Relaxed structures: Au5Ag

The amount of Ga in Au5Ag was varied, by putting it in place of one Au atom (site 3 of 3) in cells of 54, 24 and 6 atoms. In each cell the atoms and the lattice relaxed.

Au5Ag (P-6m2), relaxed in r2SCAN:
{"group": "P-6m2", "cell": {"a": 2.888, "c": 14.524}, "sites": [["Ag", "1a", 0, 0, 0], ["Au", "1d", "1/3", "2/3", 0.5], ["Au", "2g", 0, 0, 0.3328], ["Au", "2h", "1/3", "2/3", 0.164]]}

Au5Ag (P-6m2), relaxed in PBEsol:
{"group": "P-6m2", "cell": {"a": 2.86, "c": 14.347}, "sites": [["Ag", "1a", 0, 0, 0], ["Au", "1d", "1/3", "2/3", 0.5], ["Au", "2g", 0, 0, 0.3328], ["Au", "2h", "1/3", "2/3", 0.1643]]}

Au5Ag (P-6m2), relaxed in r2SCAN+D4:
{"group": "P-6m2", "cell": {"a": 2.878, "c": 14.455}, "sites": [["Ag", "1a", 0, 0, 0], ["Au", "1d", "1/3", "2/3", 0.5], ["Au", "2g", 0, 0, 0.3328], ["Au", "2h", "1/3", "2/3", 0.1639]]}

Au5Ag (P-6m2), relaxed in HSE06:
{"group": "P-6m2", "cell": {"a": 2.911, "c": 14.424}, "sites": [["Ag", "1a", 0, 0, 0], ["Au", "1d", "1/3", "2/3", 0.5], ["Au", "2g", 0, 0, 0.3334], ["Au", "2h", "1/3", "2/3", 0.1653]]}

Au5Ag (P-6m2), relaxed in HSE12s:
{"group": "P-6m2", "cell": {"a": 2.916, "c": 14.416}, "sites": [["Ag", "1a", 0, 0, 0], ["Au", "1d", "1/3", "2/3", 0.5], ["Au", "2g", 0, 0, 0.3336], ["Au", "2h", "1/3", "2/3", 0.1655]]}

Ga substituting for Au (site 3 of 3) in Au5Ag (P-6m2), 2.22% Ga, relaxed in r2SCAN:
{"group": "P3m1", "cell": {"a": 8.675, "c": 14.497}, "sites": [["Ag", "3d", 0.2203, 0.1102, 0.0015], ["Ag", "3d", 0.2223, 0.4445, 0.9997], ["Ag", "3d", 0.5554, 0.1109, 0.0008], ["Au", "1a", 0, 0, 0.4995], ["Au", "1a", 0, 0, 0.8368], ["Au", "1b", "1/3", "2/3", 0.1635], ["Au", "1b", "1/3", "2/3", 0.5002], ["Au", "1b", "1/3", "2/3", 0.8354], ["Au", "1c", "2/3", "1/3", 0.1644], ["Au", "1c", "2/3", "1/3", 0.4997], ["Au", "1c", "2/3", "1/3", 0.8364], ["Au", "3d", 0.2215, 0.1107, 0.3305], ["Au", "3d", 0.2218, 0.1109, 0.6674], ["Au", "3d", 0.2221, 0.4442, 0.6671], ["Au", "3d", 0.2225, 0.4451, 0.3324], ["Au", "3d", 0.5554, 0.1109, 0.3319], ["Au", "3d", 0.5555, 0.1111, 0.6673], ["Au", "6e", 0.0004, 0.3302, 0.1636], ["Au", "6e", 0.3332, 0.0003, 0.4996], ["Au", "6e", 0.3335, 0.0003, 0.8361], ["Ga", "1a", 0, 0, 0.1721]]}

Ga substituting for Au (site 3 of 3) in Au5Ag (P-6m2), 2.22% Ga, relaxed in PBEsol:
{"group": "P3m1", "cell": {"a": 8.57, "c": 14.362}, "sites": [["Ag", "3d", 0.2208, 0.1104, 0.0017], ["Ag", "3d", 0.2223, 0.4445, 0], ["Ag", "3d", 0.5555, 0.1109, 0.0008], ["Au", "1a", 0, 0, 0.4991], ["Au", "1a", 0, 0, 0.8369], ["Au", "1b", "1/3", "2/3", 0.1639], ["Au", "1b", "1/3", "2/3", 0.4999], ["Au", "1b", "1/3", "2/3", 0.8355], ["Au", "1c", "2/3", "1/3", 0.1644], ["Au", "1c", "2/3", "1/3", 0.4996], ["Au", "1c", "2/3", "1/3", 0.8362], ["Au", "3d", 0.2216, 0.1108, 0.3305], ["Au", "3d", 0.2218, 0.1109, 0.6674], ["Au", "3d", 0.2221, 0.4442, 0.6673], ["Au", "3d", 0.2223, 0.4447, 0.3323], ["Au", "3d", 0.5554, 0.1109, 0.3318], ["Au", "3d", 0.5556, 0.1112, 0.6674], ["Au", "6e", 0.0003, 0.3305, 0.1639], ["Au", "6e", 0.3332, 0.0002, 0.4995], ["Au", "6e", 0.3334, 0.0002, 0.8362], ["Ga", "1a", 0, 0, 0.1693]]}

Ga substituting for Au (site 3 of 3) in Au5Ag (P-6m2), 2.22% Ga, relaxed in r2SCAN+D4:
{"group": "P3m1", "cell": {"a": 8.639, "c": 14.441}, "sites": [["Ag", "3d", 0.2203, 0.1101, 0.0016], ["Ag", "3d", 0.2223, 0.4446, 0.9998], ["Ag", "3d", 0.5554, 0.1109, 0.0008], ["Au", "1a", 0, 0, 0.4994], ["Au", "1a", 0, 0, 0.837], ["Au", "1b", "1/3", "2/3", 0.1635], ["Au", "1b", "1/3", "2/3", 0.5002], ["Au", "1b", "1/3", "2/3", 0.8355], ["Au", "1c", "2/3", "1/3", 0.1642], ["Au", "1c", "2/3", "1/3", 0.4997], ["Au", "1c", "2/3", "1/3", 0.8364], ["Au", "3d", 0.2215, 0.1107, 0.3304], ["Au", "3d", 0.2218, 0.1109, 0.6674], ["Au", "3d", 0.2221, 0.4442, 0.6672], ["Au", "3d", 0.2225, 0.445, 0.3323], ["Au", "3d", 0.5555, 0.1109, 0.3318], ["Au", "3d", 0.5555, 0.1111, 0.6674], ["Au", "6e", 0.0004, 0.3302, 0.1635], ["Au", "6e", 0.3332, 0.0003, 0.4996], ["Au", "6e", 0.3334, 0.0003, 0.8363], ["Ga", "1a", 0, 0, 0.1715]]}

Ga substituting for Au (site 3 of 3) in Au5Ag (P-6m2), 2.22% Ga, relaxed in HSE06:
{"group": "P3m1", "cell": {"a": 8.697, "c": 14.497}, "sites": [["Ag", "3d", 0.2207, 0.1104, 0.0014], ["Ag", "3d", 0.2223, 0.4446, 0.9998], ["Ag", "3d", 0.5554, 0.1108, 0.0009], ["Au", "1a", 0, 0, 0.4996], ["Au", "1a", 0, 0, 0.8358], ["Au", "1b", "1/3", "2/3", 0.1646], ["Au", "1b", "1/3", "2/3", 0.5001], ["Au", "1b", "1/3", "2/3", 0.8342], ["Au", "1c", "2/3", "1/3", 0.1655], ["Au", "1c", "2/3", "1/3", 0.4997], ["Au", "1c", "2/3", "1/3", 0.8351], ["Au", "3d", 0.2216, 0.1108, 0.3314], ["Au", "3d", 0.2218, 0.1109, 0.6668], ["Au", "3d", 0.2221, 0.4443, 0.6666], ["Au", "3d", 0.2225, 0.4449, 0.3328], ["Au", "3d", 0.5554, 0.1108, 0.3323], ["Au", "3d", 0.5555, 0.111, 0.6667], ["Au", "6e", 0.0003, 0.3303, 0.1647], ["Au", "6e", 0.3333, 0.0003, 0.4997], ["Au", "6e", 0.3335, 0.0003, 0.835], ["Ga", "1a", 0, 0, 0.173]]}

Ga substituting for Au (site 3 of 3) in Au5Ag (P-6m2), 5% Ga, relaxed in r2SCAN:
{"group": "P3m1", "cell": {"a": 5.786, "c": 14.445}, "sites": [["Ag", "1b", "1/3", "2/3", 0.9978], ["Ag", "3d", 0.331, 0.1655, 0.0008], ["Au", "1a", 0, 0, 0.5003], ["Au", "1a", 0, 0, 0.8365], ["Au", "1b", "1/3", "2/3", 0.3336], ["Au", "1b", "1/3", "2/3", 0.6668], ["Au", "3d", 0.0007, 0.5004, 0.1628], ["Au", "3d", 0.3322, 0.1661, 0.331], ["Au", "3d", 0.3329, 0.1664, 0.6674], ["Au", "3d", 0.5002, 0.0004, 0.8351], ["Au", "3d", 0.5003, 0.0006, 0.5], ["Ga", "1a", 0, 0, 0.1738]]}

Ga substituting for Au (site 3 of 3) in Au5Ag (P-6m2), 5% Ga, relaxed in PBEsol:
{"group": "P3m1", "cell": {"a": 5.725, "c": 14.289}, "sites": [["Ag", "1b", "1/3", "2/3", 0.9984], ["Ag", "3d", 0.3314, 0.1657, 0.0011], ["Au", "1a", 0, 0, 0.4995], ["Au", "1a", 0, 0, 0.8365], ["Au", "1b", "1/3", "2/3", 0.3332], ["Au", "1b", "1/3", "2/3", 0.6671], ["Au", "3d", 0.0006, 0.5003, 0.1635], ["Au", "3d", 0.3323, 0.1662, 0.331], ["Au", "3d", 0.3329, 0.1665, 0.6673], ["Au", "3d", 0.5002, 0.0003, 0.4999], ["Au", "3d", 0.5002, 0.0003, 0.8352], ["Ga", "1a", 0, 0, 0.1709]]}

Ga substituting for Au (site 3 of 3) in Au5Ag (P-6m2), 5% Ga, relaxed in r2SCAN+D4:
{"group": "P3m1", "cell": {"a": 5.761, "c": 14.389}, "sites": [["Ag", "1b", "1/3", "2/3", 0.998], ["Ag", "3d", 0.3309, 0.1655, 0.001], ["Au", "1a", 0, 0, 0.5], ["Au", "1a", 0, 0, 0.8366], ["Au", "1b", "1/3", "2/3", 0.3334], ["Au", "1b", "1/3", "2/3", 0.667], ["Au", "3d", 0.0007, 0.5004, 0.1629], ["Au", "3d", 0.3321, 0.1661, 0.3308], ["Au", "3d", 0.3329, 0.1665, 0.6674], ["Au", "3d", 0.5002, 0.0004, 0.8353], ["Au", "3d", 0.5003, 0.0005, 0.4999], ["Ga", "1a", 0, 0, 0.173]]}

Ga substituting for Au (site 3 of 3) in Au5Ag (P-6m2), 5% Ga, relaxed in HSE06:
{"group": "P3m1", "cell": {"a": 5.805, "c": 14.424}, "sites": [["Ag", "1b", "1/3", "2/3", 0.9977], ["Ag", "3d", 0.3314, 0.1657, 0.0005], ["Au", "1a", 0, 0, 0.5004], ["Au", "1a", 0, 0, 0.8352], ["Au", "1b", "1/3", "2/3", 0.334], ["Au", "1b", "1/3", "2/3", 0.6663], ["Au", "3d", 0.0004, 0.5002, 0.1641], ["Au", "3d", 0.3323, 0.1661, 0.332], ["Au", "3d", 0.3329, 0.1665, 0.6667], ["Au", "3d", 0.5002, 0.0003, 0.8337], ["Au", "3d", 0.5002, 0.0004, 0.5002], ["Ga", "1a", 0, 0, 0.1745]]}

Ga substituting for Au (site 3 of 3) in Au5Ag (P-6m2), 20% Ga, relaxed in r2SCAN:
6
Lattice="2.9491 0 0 -1.4745 2.554 0 0 0 13.7606" pbc="T T T"
Ag 0 0 0.145
Ga 0 1.703 2.311
Au 0 0 4.409
Au 0 1.703 6.801
Au 0 0 9.176
Au 0 1.703 11.56

Ga substituting for Au (site 3 of 3) in Au5Ag (P-6m2), 20% Ga, relaxed in PBEsol:
6
Lattice="2.9091 0 0 -1.4546 2.5194 0 0 0 13.719" pbc="T T T"
Ag 0 0 0.135
Ga 0 1.68 2.289
Au 0 0 4.41
Au 0 1.68 6.792
Au 0 0 9.153
Au 0 1.68 11.519

Ga substituting for Au (site 3 of 3) in Au5Ag (P-6m2), 20% Ga, relaxed in r2SCAN+D4:
6
Lattice="2.9331 0 0 -1.4665 2.5401 0 0 0 13.7314" pbc="T T T"
Ag 0 0 0.145
Ga 0 1.693 2.301
Au 0 0 4.399
Au 0 1.693 6.788
Au 0 0 9.158
Au 0 1.693 11.537

Ga substituting for Au (site 3 of 3) in Au5Ag (P-6m2), 20% Ga, relaxed in HSE06:
6
Lattice="2.9537 0 0 -1.4768 2.558 0 0 0 13.8274" pbc="T T T"
Ag 0 0 0.13
Ga 0 1.705 2.33
Au 0 0 4.452
Au 0 1.705 6.846
Au 0 0 9.218
Au 0 1.705 11.594

Ga substituting for Au (site 3 of 3) in Au5Ag (P-6m2), 20% Ga, relaxed in HSE12s:
6
Lattice="2.9541 0 0 -1.477 2.5583 0 0 0 13.8666" pbc="T T T"
Ag 0 0 0.124
Ga 0 1.706 2.341
Au 0 0 4.471
Au 0 1.706 6.866
Au 0 0 9.242
Au 0 1.706 11.623
